Relaxed structures: Hf5Te4

In Hf5Te4, one Te atom in 12 was replaced by P, Cl or I. All runs used one cell of 27 atoms, in which the atoms and the lattice relaxed.

Hf5Te4 (I4/m), relaxed in optPBE-vdW (VASP):
{"group": "I4/m", "cell": {"a": 10.772, "c": 3.81}, "sites": [["Hf", "2a", 0, 0, 0], ["Hf", "8h", 0.1316, 0.1884, 0.5], ["Te", "8h", 0.0514, 0.713, 0]]}

Hf5Te4 (I4/m), relaxed in r2SCAN+D3(BJ)-ATM (our DFT code):
{"group": "I4/m", "cell": {"a": 10.675, "c": 3.772}, "sites": [["Hf", "2a", 0, 0, 0], ["Hf", "8h", 0.1321, 0.1901, 0.5], ["Te", "8h", 0.0514, 0.7151, 0]]}

P substituting for Te in Hf5Te4 (I4/m), 1 in 12, relaxed in r2SCAN (our DFT code):
27
Lattice="5.3838 5.3044 5.6347 -5.4033 5.3239 5.6347 -5.3838 -5.3044 5.6347" pbc="T T T"
Te -3.052 -0.54 3.756
Hf -0.045 0.007 3.756
Te -0.581 3.039 3.756
Hf 1.439 1.999 5.583
Te 2.365 4.735 5.602
Hf -2.029 1.396 5.666
Te -4.806 2.302 5.665
Te -3.019 -0.57 7.546
Te -0.524 3.06 7.514
Hf -6.813 3.295 7.511
Hf 3.355 6.701 7.481
Hf -3.945 -3.305 7.565
Hf -3.303 4.003 7.657
Hf -8.726 -1.392 9.391
Hf -2.045 1.44 9.391
Hf 1.431 2.007 9.391
Te -4.851 2.275 9.391
P -2.745 5.929 9.391
Hf -1.456 8.446 9.391
Hf -3.303 4.003 11.125
Te -7.724 0.558 11.29
Te -0.524 3.06 11.268
Hf -6.813 3.295 11.272
Te -4.806 2.302 13.118
Te -2.34 5.862 13.127
Hf -5.393 5.315 13.161
Hf -5.393 5.315 16.891

P substituting for Te in Hf5Te4 (I4/m), 1 in 12, relaxed in PBEsol (our DFT code):
27
Lattice="5.3304 5.2556 5.5415 -5.3472 5.2723 5.5415 -5.3304 -5.2556 5.5415" pbc="T T T"
Te -3.051 -0.519 3.694
Hf -0.038 0.01 3.694
Te -0.558 3.045 3.694
Hf 1.426 1.979 5.499
Te 2.308 4.701 5.514
Hf -2.008 1.4 5.574
Te -4.773 2.244 5.567
Hf -3.904 -3.276 7.431
Te -3.022 -0.554 7.416
Te -0.511 3.065 7.396
Hf -6.749 3.265 7.393
Hf 3.322 6.655 7.356
Hf -3.276 3.947 7.51
Hf -8.638 -1.388 9.236
Hf -2.019 1.421 9.236
Hf 1.431 1.988 9.236
Te -4.802 2.222 9.236
P -2.678 5.859 9.236
Hf -1.451 8.368 9.236
Hf -3.276 3.947 10.962
Te -7.609 0.54 11.104
Te -0.511 3.065 11.075
Hf -6.749 3.265 11.079
Te -4.773 2.244 12.905
Hf -5.336 5.262 12.944
Te -2.278 5.796 12.909
Hf -5.336 5.262 16.611

P substituting for Te in Hf5Te4 (I4/m), 1 in 12, relaxed in optPBE-vdW (VASP):
27
Lattice="5.4087 5.3277 5.667 -5.4273 5.3463 5.667 -5.4087 -5.3277 5.667" pbc="T T T"
Te -3.097 -0.529 3.778
Hf -0.043 0.01 3.778
Te -0.573 3.087 3.778
Hf 1.444 1.993 5.619
Te 2.345 4.762 5.634
Hf -2.019 1.407 5.703
Te -4.839 2.276 5.694
Hf 3.39 6.735 7.52
Hf -3.965 -3.335 7.604
Te -3.063 -0.566 7.589
Te -0.52 3.112 7.562
Hf -6.844 3.325 7.558
Hf -3.337 4.015 7.696
Hf -8.783 -1.399 9.445
Hf -2.033 1.442 9.445
Hf 1.44 1.999 9.445
Te -4.876 2.25 9.445
P -2.725 5.946 9.445
Hf -1.468 8.489 9.445
Hf -3.337 4.015 11.194
Te -0.52 3.112 11.328
Hf -6.844 3.325 11.332
Te -7.725 0.551 11.356
Te -4.839 2.276 13.196
Hf -5.416 5.336 13.237
Te -2.317 5.879 13.2
Hf -5.416 5.336 16.987

P substituting for Te in Hf5Te4 (I4/m), 1 in 12, relaxed in r2SCAN+D3(BJ)-ATM (our DFT code):
27
Lattice="5.3615 5.2828 5.6076 -5.3813 5.3026 5.6076 -5.3615 -5.2828 5.6076" pbc="T T T"
Te -3.049 -0.529 3.738
Hf -0.044 0.008 3.738
Te -0.571 3.038 3.738
Hf -2.023 1.4 5.64
Hf 1.437 1.991 5.559
Te -4.795 2.281 5.637
Te 2.344 4.721 5.576
Hf 3.338 6.683 7.444
Hf -3.924 -3.292 7.526
Te -3.017 -0.561 7.508
Te -0.516 3.059 7.48
Hf -6.792 3.281 7.477
Hf -3.289 3.978 7.616
Hf -8.689 -1.393 9.346
Hf -2.037 1.437 9.346
Hf 1.433 2 9.346
Te -4.835 2.256 9.346
P -2.719 5.9 9.346
Hf -1.455 8.412 9.346
Hf -3.289 3.978 11.076
Te -7.681 0.549 11.236
Te -0.516 3.059 11.212
Hf -6.792 3.281 11.215
Te -4.795 2.281 13.055
Hf -5.371 5.294 13.097
Te -2.32 5.832 13.064
Hf -5.371 5.294 16.81

P substituting for Te in Hf5Te4 (I4/m), 1 in 12, relaxed in HSE06 (our DFT code):
27
Lattice="5.4101 5.3351 5.5488 -5.4239 5.3489 5.5488 -5.4101 -5.3351 5.5488" pbc="T T T"
Te -3.061 -0.531 3.699
Hf -0.049 0.01 3.699
Te -0.582 3.046 3.699
Hf 1.458 2.028 5.492
Te 2.371 4.77 5.517
Hf -2.061 1.424 5.597
Te -4.835 2.313 5.576
Hf 3.349 6.759 7.35
Te -3.039 -0.565 7.43
Te -0.509 3.072 7.402
Hf -6.859 3.288 7.392
Hf -3.952 -3.307 7.455
Hf -3.294 4.002 7.543
Hf -8.746 -1.414 9.248
Hf -2.075 1.458 9.248
Hf 1.465 2.04 9.248
Te -4.884 2.287 9.248
P -2.756 5.939 9.248
Hf -1.462 8.483 9.248
Hf -3.294 4.002 10.953
Te -7.751 0.546 11.122
Te -0.509 3.072 11.094
Hf -6.859 3.288 11.104
Te -4.835 2.313 12.92
Te -2.341 5.881 12.923
Hf -5.412 5.34 12.964
Hf -5.412 5.34 16.63

Cl substituting for Te in Hf5Te4 (I4/m), 1 in 12, relaxed in r2SCAN (our DFT code):
27
Lattice="5.3751 5.3493 5.5961 -5.3771 5.3513 5.5961 -5.3751 -5.3493 5.5961" pbc="T T T"
Te -3.036 -0.558 3.731
Te -0.544 3.047 3.731
Hf -2.049 1.429 5.602
Hf 1.458 2.03 5.553
Te -4.82 2.296 5.579
Te 2.327 4.813 5.588
Hf -5.365 5.352 5.598
Hf -6.798 3.305 7.439
Hf -3.917 -3.32 7.505
Te -3.048 -0.536 7.47
Te -0.527 3.065 7.458
Hf -3.329 3.928 7.482
Hf 3.326 6.778 7.455
Hf -8.686 -1.41 9.327
Hf -2.048 1.454 9.327
Hf 1.45 2.028 9.327
Te -4.839 2.293 9.327
Hf -5.384 5.343 9.327
Cl -2.576 5.916 9.327
Hf -1.443 8.642 9.327
Te -7.671 0.539 11.228
Te -0.527 3.065 11.195
Hf -6.798 3.305 11.215
Hf -3.329 3.928 11.171
Te -2.296 5.888 13.022
Te -4.82 2.296 13.075
Hf -5.365 5.352 13.056

Cl substituting for Te in Hf5Te4 (I4/m), 1 in 12, relaxed in PBEsol (our DFT code):
27
Lattice="5.3212 5.2823 5.5217 -5.3242 5.2852 5.5217 -5.3212 -5.2823 5.5217" pbc="T T T"
Te -3.039 -0.539 3.681
Hf -0.01 -0.007 3.681
Te -0.532 3.046 3.681
Hf -2.017 1.412 5.532
Hf 1.436 1.995 5.489
Te -4.772 2.234 5.514
Te 2.279 4.75 5.51
Hf -5.313 5.282 5.517
Hf -6.731 3.268 7.349
Hf -3.886 -3.287 7.395
Te -3.042 -0.532 7.374
Te -0.515 3.064 7.363
Hf -3.301 3.888 7.395
Hf 3.304 6.694 7.352
Hf -8.606 -1.4 9.203
Hf -2.019 1.435 9.203
Hf 1.437 1.998 9.203
Te -4.795 2.224 9.203
Cl -2.542 5.888 9.203
Hf -1.432 8.513 9.203
Te -0.515 3.064 11.043
Hf -3.301 3.888 11.01
Te -7.564 0.523 11.074
Hf -6.731 3.268 11.057
Te -4.772 2.234 12.892
Hf -5.313 5.282 12.888
Te -2.243 5.805 12.853

Cl substituting for Te in Hf5Te4 (I4/m), 1 in 12, relaxed in optPBE-vdW (VASP):
27
Lattice="5.4058 5.3707 5.6254 -5.407 5.3718 5.6254 -5.4058 -5.3707 5.6254" pbc="T T T"
Te -3.09 -0.552 3.75
Te -0.544 3.095 3.75
Hf -2.045 1.436 5.634
Hf 1.459 2.019 5.585
Te -4.855 2.264 5.613
Te 2.311 4.833 5.614
Hf -5.397 5.371 5.628
Hf -3.946 -3.352 7.541
Te -3.095 -0.537 7.511
Te -0.525 3.118 7.5
Hf -6.837 3.332 7.484
Hf -3.366 3.942 7.526
Hf 3.361 6.806 7.492
Hf -8.758 -1.421 9.376
Hf -2.042 1.461 9.376
Hf 1.454 2.019 9.376
Te -4.874 2.257 9.376
Hf -5.414 5.361 9.376
Cl -2.51 5.982 9.376
Hf -1.448 8.681 9.376
Hf -3.366 3.942 11.225
Te -7.685 0.532 11.286
Te -0.525 3.118 11.251
Hf -6.837 3.332 11.268
Te -4.855 2.264 13.139
Hf -5.397 5.371 13.123
Te -2.279 5.903 13.091

Cl substituting for Te in Hf5Te4 (I4/m), 1 in 12, relaxed in r2SCAN+D3(BJ)-ATM (our DFT code):
27
Lattice="5.3514 5.3188 5.5787 -5.3541 5.3215 5.5787 -5.3514 -5.3188 5.5787" pbc="T T T"
Te -3.032 -0.547 3.719
Te -0.536 3.042 3.719
Hf 1.452 2.017 5.541
Hf -2.037 1.426 5.587
Te -4.805 2.268 5.564
Te 2.31 4.788 5.569
Hf -5.343 5.321 5.578
Te -3.042 -0.531 7.448
Te -0.52 3.064 7.438
Hf -6.772 3.287 7.418
Hf 3.315 6.745 7.43
Hf -3.899 -3.302 7.476
Hf -3.316 3.905 7.462
Hf -8.652 -1.409 9.298
Hf -2.037 1.45 9.298
Hf 1.446 2.017 9.298
Te -4.823 2.266 9.298
Hf -5.36 5.314 9.298
Cl -2.554 5.894 9.298
Hf -1.443 8.582 9.298
Hf -3.316 3.905 11.133
Te -7.629 0.529 11.191
Te -0.52 3.064 11.158
Hf -6.772 3.287 11.177
Te -4.805 2.268 13.032
Hf -5.343 5.321 13.017
Te -2.278 5.848 12.983

Cl substituting for Te in Hf5Te4 (I4/m), 1 in 12, relaxed in HSE06 (our DFT code):
27
Lattice="5.4078 5.389 5.5103 -5.403 5.3841 5.5103 -5.4078 -5.389 5.5103" pbc="T T T"
Te -3.049 -0.558 3.674
Hf -0.016 -0.011 3.674
Te -0.541 3.063 3.674
Hf -2.08 1.45 5.515
Hf 1.481 2.069 5.464
Te -4.843 2.322 5.493
Te 2.341 4.859 5.504
Te -0.518 3.073 7.343
Hf -6.849 3.301 7.317
Hf 3.327 6.839 7.342
Hf -3.927 -3.32 7.393
Te -3.067 -0.53 7.353
Hf -3.323 3.943 7.373
Hf -8.708 -1.433 9.184
Hf -2.082 1.473 9.184
Hf 1.478 2.067 9.184
Te -4.874 2.309 9.184
Cl -2.626 5.893 9.184
Hf -1.442 8.703 9.184
Hf -10.797 -0.002 11.022
Te -0.518 3.073 11.025
Hf -3.323 3.943 10.995
Te -7.71 0.531 11.059
Hf -6.849 3.301 11.05
Te -2.302 5.92 12.819
Te -4.843 2.322 12.874
Hf -5.389 5.387 12.856

I substituting for Te in Hf5Te4 (I4/m), 1 in 12, relaxed in r2SCAN (our DFT code):
27
Lattice="5.3655 5.3783 5.6667 -5.3553 5.3682 5.6667 -5.3655 -5.3783 5.6667" pbc="T T T"
Hf -0.002 0.003 0.008
Te -3.039 -0.569 3.778
Te -0.558 3.045 3.778
Hf 1.427 2.047 5.644
Hf -2.047 1.417 5.662
Te -4.804 2.322 5.658
Te 2.312 4.832 5.667
Hf -0.002 0.003 7.547
Te -0.552 3.042 7.544
Hf -6.777 3.322 7.541
Hf -3.328 3.936 7.544
Hf -3.939 -3.332 7.579
Te -3.053 -0.546 7.555
Hf 3.319 6.795 7.56
Hf -8.686 -1.422 9.444
Hf -2.039 1.428 9.444
Hf 1.414 2.045 9.444
Te -4.814 2.316 9.444
Hf -5.346 5.362 9.444
I -2.232 5.911 9.444
Hf -1.415 8.728 9.444
Te -7.681 0.55 11.339
Te -0.552 3.042 11.345
Hf -6.777 3.322 11.348
Hf -3.328 3.936 11.345
Te -4.804 2.322 13.231
Te -2.316 5.928 13.216

I substituting for Te in Hf5Te4 (I4/m), 1 in 12, relaxed in PBEsol (our DFT code):
27
Lattice="5.315 5.3198 5.579 -5.3045 5.3093 5.579 -5.315 -5.3198 5.579" pbc="T T T"
Hf -0.002 0.003 0.006
Te -3.045 -0.551 3.719
Te -0.541 3.046 3.719
Hf -2.021 1.405 5.575
Hf 1.414 2.02 5.563
Te -4.766 2.263 5.574
Te 2.262 4.785 5.578
Te -3.053 -0.535 7.439
Hf -0.002 0.003 7.433
Te -0.538 3.044 7.428
Hf -6.717 3.288 7.429
Hf -3.299 3.892 7.43
Hf 3.294 6.725 7.443
Hf -3.901 -3.3 7.454
Hf -8.607 -1.414 9.298
Hf -2.015 1.417 9.298
Hf 1.406 2.021 9.298
Te -4.775 2.256 9.298
Hf -5.3 5.302 9.298
I -2.196 5.846 9.298
Hf -1.4 8.633 9.298
Te -7.576 0.533 11.161
Te -0.538 3.044 11.169
Hf -6.717 3.288 11.167
Hf -3.299 3.892 11.166
Te -4.766 2.263 13.022
Te -2.261 5.853 13.015

I substituting for Te in Hf5Te4 (I4/m), 1 in 12, relaxed in optPBE-vdW (VASP):
27
Lattice="5.3965 5.4079 5.6907 -5.3842 5.3956 5.6907 -5.3965 -5.4079 5.6907" pbc="T T T"
Hf -0.002 0.004 0.01
Te -3.095 -0.567 3.794
Te -0.556 3.098 3.794
Hf -2.042 1.422 5.685
Hf 1.433 2.039 5.664
Te -4.835 2.301 5.685
Te 2.292 4.864 5.69
Hf -3.963 -3.368 7.614
Te -3.105 -0.544 7.588
Hf -0.002 0.004 7.577
Te -0.548 3.091 7.574
Hf -6.815 3.354 7.574
Hf -3.362 3.957 7.579
Hf 3.354 6.83 7.594
Hf -8.752 -1.43 9.484
Hf -2.034 1.436 9.484
Hf 1.422 2.039 9.484
Te -4.848 2.291 9.484
Hf -5.378 5.387 9.484
I -2.196 5.937 9.484
Hf -1.415 8.795 9.484
Te -7.691 0.545 11.387
Te -0.548 3.091 11.395
Hf -6.815 3.354 11.395
Hf -3.362 3.957 11.39
Te -4.835 2.301 13.284
Te -2.294 5.953 13.272

I substituting for Te in Hf5Te4 (I4/m), 1 in 12, relaxed in r2SCAN+D3(BJ)-ATM (our DFT code):
27
Lattice="5.3401 5.3532 5.6456 -5.3307 5.3437 5.6456 -5.3401 -5.3532 5.6456" pbc="T T T"
Hf -0.002 0.003 0.008
Te -3.037 -0.559 3.764
Te -0.547 3.043 3.764
Hf -2.036 1.416 5.641
Hf 1.425 2.037 5.625
Te -4.789 2.301 5.638
Te 2.29 4.816 5.646
Hf -3.915 -3.316 7.548
Te -3.05 -0.537 7.527
Hf -0.002 0.003 7.52
Te -0.543 3.04 7.517
Hf -6.751 3.308 7.514
Hf -3.313 3.913 7.516
Hf 3.304 6.769 7.532
Hf -8.645 -1.421 9.409
Hf -2.029 1.426 9.409
Hf 1.414 2.035 9.409
Te -4.798 2.295 9.409
Hf -5.321 5.338 9.409
I -2.214 5.877 9.409
Hf -1.414 8.688 9.409
Te -7.633 0.54 11.297
Te -0.543 3.04 11.302
Hf -6.751 3.308 11.304
Hf -3.313 3.913 11.303
Te -4.789 2.301 13.181
Te -2.293 5.893 13.168

I substituting for Te in Hf5Te4 (I4/m), 1 in 12, relaxed in HSE06 (our DFT code):
27
Lattice="5.3884 5.3984 5.5938 -5.373 5.383 5.5938 -5.3884 -5.3984 5.5938" pbc="T T T"
Hf -0.002 0.003 0.011
Te -3.052 -0.563 3.729
Te -0.549 3.055 3.729
Hf -2.071 1.432 5.588
Hf 1.446 2.074 5.573
Te -4.829 2.328 5.588
Te 2.326 4.857 5.594
Hf -0.002 0.003 7.447
Te -0.545 3.051 7.447
Hf -6.815 3.31 7.447
Hf -3.321 3.937 7.449
Hf -3.942 -3.324 7.479
Te -3.062 -0.541 7.458
Hf 3.317 6.83 7.464
Hf -8.704 -1.445 9.323
Hf -2.061 1.442 9.323
Hf 1.432 2.072 9.323
Te -4.838 2.322 9.323
Hf -5.366 5.377 9.323
I -2.241 5.922 9.323
Hf -1.426 8.737 9.323
Te -7.712 0.537 11.192
Te -0.545 3.051 11.199
Hf -6.815 3.31 11.199
Hf -3.321 3.937 11.197
Te -2.323 5.936 13.048
Te -4.829 2.328 13.058
